Relaxed structures from a DFT study of Co on Si's site in Si2ON2 (Cmc21)

They can include metastable forms and reference structures, such as a clean host or a free molecule. Learned potentials proposed many of the starting structures, and made any amorphous part.

A periodic cell (CoN32O16Si31, charge -4, atomic moments summing to 1 μB), relaxed in DD-RSH-CAM:
80
Lattice="8.8846 -5.5009 0 -8.8846 -5.5009 0 0 -5.5009 -9.712" pbc="T T T"
Si -1.257 -15.636 -9.653
Co 1.042 -15.604 -9.681
Si 2.884 -12.978 -9.693
Si 2.821 -7.412 -9.698
O -4.45 -12.701 -9.568
O 4.458 -12.59 -9.579
O -0.009 -9.941 -9.537
N -2.455 -14.431 -8.961
N -2.002 -11.676 -8.97
N 1.978 -11.681 -8.957
N 6.951 -11.693 -9.019
N 2.493 -8.974 -8.965
N -2.483 -8.917 -8.979
N 2.541 -14.376 -8.905
N 1.944 -6.294 -8.897
O 8.557 -10.24 -8.112
Si -1.272 -6.035 -7.433
Si -1.588 -11.801 -7.309
Si 1.591 -11.838 -7.296
Si -5.986 -9.07 -7.319
Si 2.877 -9.068 -7.297
Si 6.039 -9.08 -7.313
Si -2.821 -8.965 -7.289
Si 1.602 -6.328 -7.294
O -0.004 -12.054 -7.111
O 4.451 -9.319 -7.103
O -4.391 -9.266 -7.015
O 0.09 -6.741 -6.816
N -1.962 -10.296 -6.556
N -2.378 -7.493 -6.573
N -2.461 -13.062 -6.539
N 2.443 -13.087 -6.502
N -6.796 -10.357 -6.489
N 2 -10.338 -6.525
N 2.518 -7.594 -6.509
N 6.768 -10.343 -6.438
Si -1.572 -10.168 -4.887
Si 1.603 -10.195 -4.852
Si -6.015 -7.444 -4.866
Si -2.829 -7.408 -4.947
Si 2.883 -7.45 -4.867
Si 6.038 -7.434 -4.877
Si -1.595 -4.693 -4.861
Si 1.596 -4.701 -4.881
O 0.015 -9.935 -4.685
O -4.428 -7.186 -4.69
O 4.463 -7.176 -4.652
O 0.004 -4.454 -4.681
N -1.983 -11.668 -4.145
N 1.985 -11.701 -4.119
N -6.448 -8.927 -4.089
N -2.449 -8.902 -4.133
N 2.484 -8.925 -4.109
N 6.447 -8.913 -4.085
N -1.994 -6.17 -4.076
N 2.006 -6.184 -4.085
Si -2.865 -9.092 -2.458
O -0.034 -12.135 -2.351
Si 2.818 -9.107 -2.41
Si -7.335 -6.275 -2.429
Si -1.585 -6.328 -2.432
Si 1.6 -6.329 -2.427
Si 7.274 -6.285 -2.449
Si -2.878 -3.556 -2.435
Si 2.834 -3.536 -2.428
O -4.469 -9.256 -2.283
O 4.433 -9.323 -2.26
O 0.005 -6.555 -2.249
N 1.913 -10.313 -1.783
N -2.092 -10.362 -1.722
N -6.478 -7.576 -1.661
N -2.45 -7.589 -1.681
N 2.473 -7.572 -1.669
N 6.425 -7.586 -1.692
N -1.995 -4.829 -1.675
N 1.981 -4.826 -1.67
Si -2.872 -7.48 -0.016
Si -1.604 -4.675 -0.012
Si 1.586 -4.697 -0.002
Si -2.85 -1.883 -0.022

A periodic cell (CoN32O16Si31, charge +1, atomic moments summing to 3.6 μB), relaxed in HSE06:
80
Lattice="8.8846 -5.5009 0 -8.8846 -5.5009 0 0 -5.5009 -9.712" pbc="T T T"
Si -1.558 -10.192 -9.704
Si 7.204 -10.127 -9.7
O -0.172 -15.099 -9.465
O 4.493 -12.613 -9.513
O -4.47 -12.527 -9.525
O 0.017 -9.881 -9.459
N 1.966 -11.705 -8.955
N 6.947 -11.663 -8.951
N 2.53 -8.972 -8.961
N 2.587 -14.384 -8.916
N -1.958 -11.689 -8.946
N -2.452 -8.929 -8.949
N 6.23 -8.93 -8.948
N 1.944 -6.26 -8.92
Si -1.568 -11.841 -7.278
Si 1.571 -11.848 -7.28
Si -2.816 -9.079 -7.28
Si 2.859 -9.091 -7.274
Si 5.972 -9.068 -7.26
Si -1.584 -6.306 -7.278
Si -5.959 -9.088 -7.215
Si 1.564 -6.341 -7.25
O 0.005 -12.183 -7.062
O -4.397 -9.426 -7.062
O 4.414 -9.394 -6.959
O -0.009 -6.61 -7.032
N -2.501 -13.067 -6.518
N 2.508 -13.08 -6.527
N -6.909 -10.329 -6.524
N -1.91 -10.323 -6.522
N 1.93 -10.334 -6.539
N 6.912 -10.31 -6.526
N -2.483 -7.567 -6.526
N 2.473 -7.587 -6.518
Si 1.566 -10.186 -4.87
Si -6.004 -7.438 -4.862
Si -2.861 -7.42 -4.855
Si 2.875 -7.421 -4.863
Si -1.581 -4.672 -4.859
Si 1.565 -4.679 -4.855
Si -1.565 -10.171 -4.847
Si 6.019 -7.422 -4.847
O 0.008 -9.857 -4.583
O -4.439 -7.118 -4.616
O 4.442 -7.115 -4.603
O -0.003 -4.363 -4.634
N -1.954 -11.676 -4.093
N 1.931 -11.711 -4.143
N -6.402 -8.936 -4.103
N -2.485 -8.925 -4.099
N 2.504 -8.942 -4.116
N 6.402 -8.928 -4.09
N -1.954 -6.175 -4.095
N 1.949 -6.187 -4.105
Si 2.949 -9.037 -2.478
Si -7.327 -6.395 -2.493
Si -2.882 -9.065 -2.435
Si -1.568 -6.341 -2.427
Si 1.567 -6.337 -2.44
Si 7.286 -6.303 -2.423
Si -2.82 -3.586 -2.42
Si 2.86 -3.597 -2.44
O -0.005 -12.047 -2.177
O -4.457 -9.37 -2.202
O 4.478 -9.403 -2.157
O 0.006 -6.671 -2.196
N 2.023 -10.353 -1.778
N -2.016 -10.325 -1.66
N -6.43 -7.588 -1.671
N -2.497 -7.57 -1.666
N 2.511 -7.578 -1.685
N 6.442 -7.588 -1.666
N -1.925 -4.834 -1.663
N 1.952 -4.839 -1.673
Si -2.9 -7.406 -0.002
Si 2.928 -7.366 -0.031
Co -7.436 -4.705 -0.005
Si 1.58 -4.693 -0.003
Si 2.876 -1.963 -0.005
Si -2.808 -1.927 0

A periodic cell (CoN32O16Si31, atomic moments summing to 4.4 μB), relaxed in HSE06:
80
Lattice="8.8846 -5.5009 0 -8.8846 -5.5009 0 0 -5.5009 -9.712" pbc="T T T"
Si -1.576 -10.177 -9.705
Si 7.25 -10.148 -9.696
O -4.467 -12.563 -9.505
O 4.468 -12.548 -9.529
O 0.001 -9.865 -9.472
O -0.118 -15.223 -9.388
N -2.604 -14.432 -8.955
N -1.964 -11.682 -8.95
N 1.949 -11.696 -8.958
N 2.512 -8.964 -8.961
N 2.617 -14.388 -8.92
N -6.948 -11.757 -8.931
N 6.931 -11.675 -8.95
N -2.492 -8.927 -8.949
Si -1.568 -11.834 -7.284
Si 1.573 -11.848 -7.286
Si -5.967 -9.081 -7.254
Si -2.84 -9.074 -7.271
Si 2.854 -9.089 -7.278
Si 5.984 -9.069 -7.273
Si -1.579 -6.308 -7.282
Si 1.566 -6.33 -7.27
O 0.002 -12.171 -7.055
O -4.403 -9.407 -6.986
O 4.42 -9.388 -6.991
O -0.009 -6.615 -7.024
N -2.498 -13.065 -6.525
N 2.5 -13.079 -6.521
N -6.905 -10.328 -6.528
N -1.915 -10.318 -6.527
N 1.935 -10.336 -6.534
N 6.913 -10.31 -6.525
N -2.478 -7.564 -6.522
N 2.469 -7.585 -6.524
Si -1.562 -10.171 -4.852
Si 1.578 -10.186 -4.861
Si -6.009 -7.439 -4.859
Si -2.863 -7.421 -4.854
Si 2.872 -7.428 -4.867
Si 6.019 -7.417 -4.854
Si -1.576 -4.668 -4.86
Si 1.578 -4.685 -4.863
O 0.011 -9.861 -4.597
O -4.439 -7.121 -4.612
O 4.443 -7.109 -4.621
O 0.004 -4.371 -4.639
N -1.958 -11.671 -4.096
N 1.943 -11.707 -4.124
N -6.398 -8.943 -4.101
N -2.476 -8.924 -4.096
N 2.507 -8.938 -4.12
N 6.412 -8.919 -4.094
N -1.962 -6.169 -4.094
N 1.954 -6.19 -4.102
Si 2.901 -9.065 -2.459
Si -7.322 -6.364 -2.461
Si -2.871 -9.073 -2.43
Si -1.578 -6.329 -2.426
Si 1.569 -6.341 -2.434
Si 7.303 -6.316 -2.425
Si -2.845 -3.574 -2.426
Si 2.864 -3.594 -2.434
O -0.007 -12.13 -2.201
O -4.446 -9.388 -2.202
O 4.462 -9.382 -2.193
O -0.004 -6.649 -2.204
N 1.992 -10.348 -1.765
N -1.976 -10.323 -1.663
N -6.418 -7.594 -1.676
N -2.496 -7.57 -1.667
N 2.487 -7.585 -1.676
N 6.421 -7.578 -1.666
N -1.947 -4.824 -1.664
N 1.953 -4.839 -1.672
Si -2.897 -7.413 0
Si 2.901 -7.4 -0.012
Co -7.312 -4.653 -0.013
Si 1.572 -4.691 -0.002
Si 2.863 -1.953 -0.009
Si -2.852 -1.916 -0.001

A periodic cell (CoN32O16Si31, charge +2, atomic moments summing to 0.6 μB), relaxed in HSE06:
80
Lattice="8.8846 -5.5009 0 -8.8846 -5.5009 0 0 -5.5009 -9.712" pbc="T T T"
Si -1.552 -10.198 -9.711
Co -7.36 -10.165 -9.647
O 4.478 -12.659 -9.492
O -4.436 -12.565 -9.49
O 0.017 -9.875 -9.461
O -0.086 -15.246 -9.433
N -2.544 -14.428 -8.951
N 2.553 -14.431 -8.956
N -6.917 -11.693 -8.977
N -1.934 -11.694 -8.951
N 1.972 -11.697 -8.958
N 6.925 -11.683 -8.958
N -2.455 -8.947 -8.956
N 2.496 -8.929 -8.962
Si -1.558 -11.842 -7.28
Si 1.58 -11.831 -7.278
Si -2.82 -9.092 -7.288
Si 2.872 -9.08 -7.28
Si 6.007 -9.072 -7.267
Si -1.592 -6.324 -7.285
Si -5.967 -9.095 -7.201
Si 1.556 -6.332 -7.249
O 0.019 -12.172 -7.059
O -4.411 -9.437 -7.1
O -0.006 -6.639 -7.085
O 4.434 -9.39 -7.031
N -2.483 -13.074 -6.519
N 2.514 -13.077 -6.532
N -6.936 -10.32 -6.533
N -1.92 -10.332 -6.523
N 1.955 -10.326 -6.527
N 6.926 -10.324 -6.531
N -2.488 -7.58 -6.534
N 2.486 -7.569 -6.532
Si -1.562 -10.178 -4.851
Si 1.572 -10.171 -4.86
Si -5.989 -7.42 -4.853
Si -2.852 -7.428 -4.861
Si 2.882 -7.411 -4.863
Si 6.028 -7.427 -4.851
Si -1.58 -4.678 -4.862
Si 1.557 -4.666 -4.851
O 0.012 -9.862 -4.591
O -4.427 -7.111 -4.617
O 4.449 -7.116 -4.608
O -0.005 -4.353 -4.631
N -1.937 -11.686 -4.095
N 1.97 -11.677 -4.089
N -6.396 -8.927 -4.112
N -2.485 -8.935 -4.104
N 2.497 -8.928 -4.095
N 6.398 -8.937 -4.098
N -1.94 -6.185 -4.105
N 1.955 -6.174 -4.112
Si 2.958 -9.02 -2.463
Si -7.32 -6.402 -2.453
Si 1.556 -6.326 -2.452
Si 2.881 -3.61 -2.453
Si -2.872 -9.068 -2.441
Si -1.566 -6.342 -2.437
Si 7.295 -6.313 -2.428
Si -2.815 -3.592 -2.429
O -4.442 -9.39 -2.192
O 4.48 -9.399 -2.159
O 0.006 -6.679 -2.196
O 0.007 -12.029 -2.148
N -1.989 -10.323 -1.666
N -6.398 -7.599 -1.682
N -2.489 -7.574 -1.672
N 2.497 -7.572 -1.687
N 6.439 -7.59 -1.67
N -1.921 -4.838 -1.67
N 1.957 -4.835 -1.677
N 2.09 -10.372 -1.625
Si 2.919 -7.352 -0.051
Si -2.856 -7.412 -0.005
Si 1.572 -4.679 -0.01
Si 7.215 -4.673 -0.002
Si -2.817 -1.955 -0.005
Si 2.918 -1.966 -0.034

A periodic cell (CoN32O16Si31, atomic moments summing to 4.5 μB), relaxed in DD-RSH-CAM:
80
Lattice="8.8846 -5.5009 0 -8.8846 -5.5009 0 0 -5.5009 -9.712" pbc="T T T"
Si -2.901 -12.913 -9.705
Si 2.906 -12.933 -9.7
Si -1.579 -10.185 -9.701
Si 7.188 -10.149 -9.678
Si -2.855 -7.431 -9.711
O 4.473 -12.596 -9.562
O -4.482 -12.579 -9.531
O 0.003 -9.929 -9.511
O -0.204 -15.253 -9.357
N 1.985 -11.685 -8.95
N -2.641 -14.422 -8.941
N 2.598 -14.379 -8.897
N -6.896 -11.744 -8.916
N -1.996 -11.676 -8.936
N 6.873 -11.669 -8.934
N 2.48 -8.954 -8.949
N -2.463 -8.925 -8.933
Si -1.569 -11.824 -7.278
Si 1.582 -11.845 -7.291
Si -5.965 -9.056 -7.271
Si -2.837 -9.066 -7.26
Si 2.846 -9.088 -7.268
Si 5.978 -9.057 -7.26
Si -1.591 -6.299 -7.289
Si 1.575 -6.321 -7.209
O 0.004 -12.109 -7.098
O 0.001 -6.565 -7.127
O -4.399 -9.333 -6.981
O 4.412 -9.328 -7.003
N -2.462 -13.071 -6.508
N 2.471 -13.082 -6.504
N -6.86 -10.338 -6.514
N -1.945 -10.326 -6.51
N 1.96 -10.343 -6.525
N 6.885 -10.318 -6.514
N -2.429 -7.572 -6.502
N 2.446 -7.592 -6.505
Si 1.588 -10.198 -4.856
Si -6.008 -7.455 -4.859
Si 2.886 -7.445 -4.853
Si -1.571 -4.68 -4.857
Si 1.595 -4.701 -4.856
Si -1.559 -10.179 -4.845
Si -2.853 -7.431 -4.847
Si 6.037 -7.424 -4.845
O 4.457 -7.168 -4.657
O 0.015 -4.451 -4.681
O 0.017 -9.918 -4.639
O -4.433 -7.187 -4.649
N -1.977 -11.663 -4.077
N 1.969 -11.715 -4.13
N -6.422 -8.947 -4.09
N -2.442 -8.919 -4.077
N 2.497 -8.938 -4.117
N 6.463 -8.911 -4.083
N -1.987 -6.164 -4.08
N 1.993 -6.194 -4.084
Si 2.903 -9.086 -2.458
Si -7.3 -6.333 -2.469
Si -2.872 -9.064 -2.423
Si 1.581 -6.356 -2.423
Si -1.577 -6.321 -2.42
Si 7.309 -6.305 -2.413
Si -2.829 -3.562 -2.425
Si 2.852 -3.599 -2.437
O 0.005 -12.051 -2.224
O -4.452 -9.313 -2.229
O 4.481 -9.304 -2.245
O -0.001 -6.602 -2.234
N 2.043 -10.367 -1.794
N -6.464 -7.618 -1.667
N 2.455 -7.615 -1.652
N 1.987 -4.86 -1.662
N -1.971 -4.83 -1.65
N -2.024 -10.33 -1.644
N -2.472 -7.571 -1.648
N 6.468 -7.586 -1.648
Co 1.457 -10.046 -0.096
Si 1.576 -4.711 -0.002
Si 2.884 -2.006 -0.041

A periodic cell (CoN32O16Si31, charge +1, atomic moments summing to 3.8 μB), relaxed in DD-RSH-CAM:
80
Lattice="8.8846 -5.5009 0 -8.8846 -5.5009 0 0 -5.5009 -9.712" pbc="T T T"
Si -2.899 -12.916 -9.709
Co -7.478 -10.243 -9.66
Si -1.561 -10.202 -9.703
Si 1.585 -10.199 -9.711
Si 7.166 -10.134 -9.694
Si 2.872 -7.475 -9.703
Si -2.802 -7.44 -9.71
O 4.497 -12.675 -9.55
O -4.466 -12.592 -9.555
O -0.208 -15.155 -9.481
O 0.017 -9.943 -9.504
N 2.571 -14.355 -8.892
N -1.987 -11.683 -8.935
N 1.992 -11.7 -8.945
N 6.903 -11.66 -8.938
N 2.51 -8.976 -8.947
N -2.421 -8.926 -8.94
N 6.238 -8.924 -8.932
N 1.994 -6.272 -8.897
Si -1.573 -11.832 -7.277
Si 1.575 -11.837 -7.278
Si -2.806 -9.067 -7.278
Si 2.859 -9.086 -7.267
Si 5.973 -9.06 -7.251
Si -1.58 -6.296 -7.277
Si 1.578 -6.343 -7.253
Si -5.954 -9.077 -7.19
O 0.006 -12.116 -7.097
O -4.392 -9.356 -7.096
O -0.003 -6.546 -7.071
O 4.414 -9.334 -6.966
N -2.468 -13.072 -6.504
N 2.474 -13.086 -6.511
N -6.878 -10.336 -6.511
N -1.944 -10.329 -6.511
N 1.965 -10.345 -6.526
N 6.884 -10.316 -6.513
N -2.445 -7.572 -6.514
N 2.441 -7.601 -6.5
Si 1.572 -10.194 -4.872
Si -6.007 -7.448 -4.857
Si -2.853 -7.427 -4.855
Si 2.872 -7.43 -4.864
Si -1.583 -4.681 -4.857
Si 1.569 -4.689 -4.852
Si -1.57 -10.18 -4.847
Si 6.024 -7.429 -4.845
O -4.438 -7.182 -4.659
O -0.002 -4.425 -4.665
O 0.009 -9.92 -4.626
O 4.443 -7.174 -4.638
N -1.983 -11.668 -4.081
N 1.966 -11.705 -4.131
N -6.433 -8.932 -4.09
N -2.45 -8.917 -4.088
N 2.471 -8.933 -4.107
N 6.437 -8.92 -4.08
N -1.987 -6.167 -4.082
N 1.981 -6.182 -4.092
Si 2.947 -9.017 -2.488
Si -7.321 -6.401 -2.498
Si -2.878 -9.055 -2.435
Si -1.576 -6.332 -2.424
Si 1.568 -6.323 -2.439
Si 7.283 -6.292 -2.42
Si -2.814 -3.576 -2.42
Si 2.86 -3.588 -2.436
O -0.001 -11.974 -2.215
O -4.455 -9.312 -2.241
O 4.478 -9.344 -2.198
O 0.004 -6.606 -2.232
N 2.055 -10.359 -1.773
N -2.053 -10.331 -1.65
N -6.447 -7.592 -1.66
N -2.466 -7.578 -1.653
N 2.476 -7.586 -1.672
N 6.474 -7.591 -1.655
N -1.96 -4.84 -1.651
N 1.989 -4.846 -1.658
Si 2.935 -7.353 -0.035
